Relaxed structures: TlMnAlF6

In TlMnAlF6, one F atom in 18 was replaced by O, S or Cl. All runs used one cell of 27 atoms, in which the atoms and the lattice relaxed.

TlMnAlF6 (P312), spin-polarized, relaxed in r2SCAN+rVV10:
{"group": "P312", "cell": {"a": 5.315, "c": 5.83}, "sites": [["Al", "1f", "2/3", "1/3", 0.5], ["F", "6l", 0.3993, 0.0412, 0.6773], ["Mn", "1d", "1/3", "2/3", 0.5], ["Tl", "1a", 0, 0, 0]]}

O substituting for F in TlMnAlF6 (P312), 1 in 18, spin-polarized, relaxed in HSE06:
27
Lattice="2.6687 -4.5656 6.1214 2.6868 4.5843 6.1284 -5.2834 -0.0063 6.0919" pbc="T T T"
F 1.576 -2.82 4.046
F 1.761 2.63 4.178
Tl 0.242 0.018 5.896
Tl 2.658 4.567 6.149
F -1.931 0.079 8.134
F 3.389 0.213 8.138
F -4.107 1.587 8.125
F 1.265 1.691 8.106
F -1.602 -2.782 8.243
F 0.82 -1.795 8.164
F -1.822 2.677 8.183
Al 2.742 1.583 9.14
Al -0.026 -3.013 9.198
Mn 2.68 -1.519 9.156
Mn -2.615 -1.392 9.229
Al -2.645 1.424 9.226
Mn 0.008 3.036 9.166
F -0.677 -4.368 10.204
F 1.483 -2.949 10.191
O -3.228 -0.051 10.165
F 2.141 0.248 10.214
F -1.124 1.611 10.239
F 1.88 2.804 10.167
F -0.825 -1.782 10.273
Tl 0.071 0.017 12.234
F 3.187 0.245 14.211
F -1.673 2.788 14.194

O substituting for F in TlMnAlF6 (P312), 1 in 18, spin-polarized, relaxed in PBEsol:
27
Lattice="2.6605 -4.5384 5.9572 2.6739 4.5572 5.9662 -5.2648 -0.0021 5.9303" pbc="T T T"
F 1.583 -2.799 3.952
F 1.743 2.633 4.101
Tl 0.223 0.02 5.766
F 0.827 -1.771 7.914
F -1.909 0.071 7.9
F 3.373 0.197 7.876
F -4.098 1.583 7.875
F 1.229 1.672 7.859
F -1.807 2.677 7.936
F -1.599 -2.763 7.996
Mn 2.671 -1.512 8.904
Al 2.725 1.575 8.881
Mn 0.007 3.02 8.93
Al -0.022 -2.992 8.958
Mn -2.607 -1.381 8.985
Al -2.637 1.427 8.986
F 1.501 -2.937 9.945
O -3.227 -0.05 9.926
F 1.865 2.798 9.922
F -0.675 -4.355 9.97
F -0.809 -1.761 10.044
F 2.137 0.236 9.97
F -1.116 1.612 10.008
Tl 0.09 0.02 11.91
Tl 5.285 0.004 11.944
F 3.175 0.232 13.8
F -1.686 2.782 13.76

O substituting for F in TlMnAlF6 (P312), 1 in 18, spin-polarized, relaxed in r2SCAN:
27
Lattice="2.6425 -4.5393 5.9889 2.6622 4.5599 5.9964 -5.2589 -0.0068 5.9716" pbc="T T T"
F 1.566 -2.826 3.984
F 1.74 2.624 4.112
Tl 0.208 0.034 5.806
Tl 2.612 4.536 6.012
F -1.913 0.088 7.95
F 3.365 0.209 7.936
F -4.099 1.569 7.935
F 1.24 1.682 7.907
F -1.612 -2.778 8.047
F 0.793 -1.773 7.963
F -1.829 2.683 8.001
Mn 2.649 -1.511 8.946
Al 2.715 1.574 8.943
Al -0.04 -2.998 9
Mn -2.61 -1.389 9.044
Al -2.64 1.419 9.04
Mn -0.001 3.021 8.98
F -0.696 -4.347 10.012
F 1.472 -2.943 9.983
O -3.227 -0.05 9.984
F 2.1 0.241 10.008
F 1.863 2.8 9.971
F -0.827 -1.764 10.079
F -1.121 1.603 10.053
Tl 0.077 0.016 11.983
F 3.15 0.238 13.88
F -1.679 2.78 13.877

O substituting for F in TlMnAlF6 (P312), 1 in 18, spin-polarized, relaxed in r2SCAN+rVV10:
27
Lattice="2.6308 -4.5243 5.899 2.6502 4.5449 5.9066 -5.2404 -0.0065 5.8843" pbc="T T T"
F 1.564 -2.824 3.938
F 1.727 2.618 4.065
Tl 0.192 0.048 5.741
F 0.782 -1.766 7.822
F -1.898 0.091 7.823
F 3.354 0.209 7.796
F -4.085 1.559 7.799
F 1.232 1.681 7.774
F -1.613 -2.772 7.912
F -1.824 2.679 7.875
Mn 2.636 -1.507 8.798
Al 2.706 1.568 8.807
Al -0.045 -2.989 8.864
Mn -2.601 -1.384 8.911
Al -2.633 1.414 8.91
Mn -0.001 3.011 8.857
F 1.468 -2.935 9.839
F 1.859 2.792 9.839
F -0.699 -4.332 9.88
F -0.826 -1.755 9.942
O -3.222 -0.05 9.853
F 2.088 0.235 9.866
F -1.119 1.599 9.927
Tl 0.097 0.014 11.81
Tl 5.213 -0.005 11.816
F 3.127 0.233 13.655
F -1.671 2.774 13.657

S substituting for F in TlMnAlF6 (P312), 1 in 18, spin-polarized, relaxed in HSE06:
27
Lattice="2.4292 -4.6591 6.1482 2.4852 4.6642 6.1264 -5.5183 -0.0459 6.4168" pbc="T T T"
Tl -0.001 -0.021 0.04
Tl -0.613 -0.097 6.211
F 3.039 0.2 8.143
F 0.923 1.702 8.118
F 3.287 2.807 8.169
F 0.455 -1.852 8.253
F -2.116 2.605 8.264
F -1.936 -2.873 8.456
F -4.44 1.557 8.534
F -2.381 0.018 8.643
Mn 2.34 -1.525 9.191
Al 2.403 1.553 9.154
Mn -0.257 3.12 9.171
Al -0.313 -3.112 9.303
Al -2.91 1.56 9.507
Mn -2.957 -1.595 9.646
F 1.243 -3.034 10.218
F 1.787 0.232 10.222
F 3.967 1.657 10.17
F 1.588 2.792 10.19
F -0.897 -4.492 10.323
F -1.349 1.792 10.402
F -3.706 2.882 10.442
F -1.056 -1.928 10.466
S -3.539 -0.081 11.186
Tl -0.602 0.02 12.419
F 2.675 0.246 14.272

S substituting for F in TlMnAlF6 (P312), 1 in 18, spin-polarized, relaxed in PBEsol:
27
Lattice="2.4149 -4.6297 5.9979 2.4662 4.627 5.9724 -5.4675 -0.046 6.2529" pbc="T T T"
Tl 0.014 -0.016 0.046
F 1.497 -2.967 3.952
Tl -0.601 -0.085 6.063
F 3.032 0.17 7.907
F 0.885 1.661 7.877
F 0.466 -1.828 8.011
F -2.091 2.574 8.03
F -1.943 -2.829 8.231
F -4.411 1.522 8.309
F -2.325 -0.013 8.417
Al 2.383 1.538 8.902
Mn -0.255 3.097 8.925
Mn 2.324 -1.52 8.964
Al -0.312 -3.092 9.068
Al -2.882 1.538 9.296
Mn -2.936 -1.557 9.43
F 1.575 2.79 9.939
F 1.266 -3.043 9.968
F 1.783 0.223 9.997
F -0.903 -4.479 10.089
F -1.312 1.787 10.186
F -3.683 2.879 10.215
F -1.014 -1.909 10.251
S -3.492 -0.096 10.951
Tl -0.58 0.013 12.12
F 2.642 0.229 13.863
F -2.216 2.734 14.147

S substituting for F in TlMnAlF6 (P312), 1 in 18, spin-polarized, relaxed in r2SCAN:
27
Lattice="2.435 -4.6227 6.0112 2.4843 4.632 5.9959 -5.4362 -0.0381 6.2418" pbc="T T T"
Tl -0.668 -0.087 6.068
Tl -5.358 -0.07 6.252
F 3.098 0.198 7.944
F 0.95 1.673 7.878
F 0.471 -1.804 8.022
F -2.062 2.575 8.034
F -1.912 -2.823 8.246
F -4.359 1.509 8.323
F -2.273 0.012 8.468
Mn 2.354 -1.513 8.947
Al 2.417 1.541 8.934
Mn -0.215 3.105 8.911
Al -0.283 -3.079 9.065
Al -2.842 1.551 9.313
Mn -2.899 -1.558 9.467
F 1.287 -3.041 9.956
F 1.773 0.224 9.989
F 3.96 1.641 9.986
F 1.597 2.786 9.959
F -0.876 -4.465 10.074
F -1.282 1.816 10.198
F -3.641 2.9 10.197
F -0.984 -1.911 10.263
S -3.466 -0.071 11.001
Tl -0.448 0.047 12.127
F 2.689 0.263 13.88
F -2.134 2.762 14.212

S substituting for F in TlMnAlF6 (P312), 1 in 18, spin-polarized, relaxed in r2SCAN+rVV10:
27
Lattice="2.4493 -4.5941 5.9078 2.4878 4.618 5.9083 -5.3762 -0.0213 6.1099" pbc="T T T"
F 1.466 -2.976 3.963
S 1.97 -0.029 4.76
Tl -0.703 -0.069 5.957
Tl -5.246 -0.062 6.102
F 0.989 1.671 7.708
F 0.494 -1.764 7.842
F 3.155 0.217 7.81
F -2.022 2.573 7.877
F -1.881 -2.78 8.078
F -4.291 1.489 8.17
F -2.184 0.031 8.354
Mn -0.178 3.104 8.722
Mn 2.378 -1.496 8.753
Al 2.437 1.544 8.788
Al -0.25 -3.048 8.876
Al -2.79 1.563 9.178
Mn -2.846 -1.527 9.329
F 1.324 -3.033 9.749
F 1.77 0.221 9.816
F 1.604 2.781 9.806
F -0.846 -4.439 9.872
F -3.607 2.917 10.028
F -0.93 -1.9 10.102
F -1.24 1.862 10.06
Tl -0.324 0.078 11.902
F 2.715 0.292 13.587
F -2.05 2.792 13.96

Cl substituting for F in TlMnAlF6 (P312), 1 in 18, spin-polarized, relaxed in HSE06:
27
Lattice="2.4681 -4.7136 6.0757 2.5274 4.7102 6.0457 -5.5605 -0.0532 6.3214" pbc="T T T"
F -3.312 0.162 4.144
Tl -0.641 -0.091 6.251
F 0.515 -1.916 8.123
F 3.036 0.163 8.05
F 0.924 1.681 8.058
F -2.072 2.733 8.089
F 3.298 2.759 8.077
F -1.821 -3.031 8.245
F -4.449 1.639 8.362
F -2.421 0.142 8.47
Mn 2.369 -1.555 9.098
Al 2.421 1.515 9.086
Mn -0.191 3.159 9.08
Al -0.267 -3.173 9.179
Al -2.896 1.668 9.272
Mn -2.987 -1.698 9.436
F 1.275 -3.056 10.13
F 1.742 0.182 10.123
F 3.928 1.568 10.109
F 1.613 2.773 10.124
F -1.381 1.822 10.234
F -1.06 -1.978 10.293
F -3.704 2.934 10.253
Cl -3.589 0.076 11.06
Tl -0.48 0.031 12.247
Tl -3.019 4.632 12.377
F 2.85 0.205 14.124

Cl substituting for F in TlMnAlF6 (P312), 1 in 18, spin-polarized, relaxed in PBEsol:
27
Lattice="2.4531 -4.6909 5.9066 2.5054 4.6868 5.8796 -5.5115 -0.0476 6.1435" pbc="T T T"
F -3.295 0.147 4.06
Tl -0.64 -0.092 6.075
Tl -5.45 -0.067 6.154
F 3.03 0.148 7.8
F 0.904 1.67 7.788
F -2.056 2.727 7.827
F 3.287 2.75 7.814
F 0.519 -1.889 7.869
F -1.823 -3.008 7.99
F -4.436 1.631 8.111
F -2.394 0.131 8.19
Al 2.4 1.507 8.83
Mn -0.192 3.148 8.804
Al -0.263 -3.157 8.924
Mn 2.352 -1.541 8.856
Al -2.874 1.653 9.025
Mn -2.96 -1.673 9.188
F 1.286 -3.044 9.881
F 1.707 0.176 9.871
F 3.906 1.565 9.868
F 1.592 2.778 9.862
F -1.344 1.817 9.978
F -3.679 2.935 10.007
F -1.054 -1.961 10.051
Cl -3.542 0.075 10.774
Tl -0.467 0.035 11.911
F 2.838 0.201 13.691

Cl substituting for F in TlMnAlF6 (P312), 1 in 18, spin-polarized, relaxed in r2SCAN:
27
Lattice="2.4559 -4.6818 5.9352 2.5112 4.6832 5.9111 -5.5033 -0.0473 6.1673" pbc="T T T"
F -3.3 0.15 4.047
Cl 1.949 0.152 4.7
Tl -0.708 -0.109 6.101
Tl -5.41 -0.079 6.164
F 3.055 0.157 7.847
F 0.924 1.656 7.822
F 0.511 -1.873 7.911
F -2.047 2.704 7.863
F 3.294 2.749 7.871
F -1.817 -2.99 8.036
F -4.41 1.609 8.169
F -2.368 0.132 8.289
Mn -0.178 3.145 8.822
Mn 2.359 -1.541 8.884
Al 2.409 1.502 8.866
Al -0.26 -3.145 8.955
Al -2.858 1.66 9.08
Mn -2.957 -1.671 9.261
F 1.287 -3.056 9.898
F 1.705 0.182 9.899
F 3.9 1.551 9.917
F 1.605 2.773 9.889
F -1.339 1.836 10.029
F -3.655 2.958 10.026
F -1.033 -1.963 10.097
Tl -0.415 0.055 11.965
F 2.839 0.223 13.744

Cl substituting for F in TlMnAlF6 (P312), 1 in 18, spin-polarized, relaxed in r2SCAN+rVV10:
27
Lattice="2.4554 -4.6566 5.8372 2.5064 4.6705 5.825 -5.4598 -0.0372 6.0558" pbc="T T T"
F -3.29 0.144 3.961
Cl 1.941 0.169 4.687
Tl -5.313 -0.075 6.047
Tl -0.747 -0.12 5.992
F 3.083 0.163 7.717
F 0.942 1.65 7.658
F -2.025 2.689 7.71
F 3.306 2.748 7.742
F 0.521 -1.837 7.759
F -1.803 -2.941 7.884
F -4.369 1.593 8.038
F -2.316 0.137 8.181
Mn -0.16 3.142 8.637
Mn 2.363 -1.526 8.733
Al 2.412 1.502 8.721
Al -0.246 -3.118 8.789
Al -2.823 1.665 8.953
Mn -2.927 -1.646 9.148
F 1.303 -3.053 9.725
F 1.69 0.187 9.742
F 1.603 2.776 9.73
F 3.881 1.551 9.799
F -1.306 1.868 9.894
F -3.622 2.974 9.875
F -1.003 -1.955 9.959
Tl -0.359 0.084 11.768
F 2.839 0.251 13.472
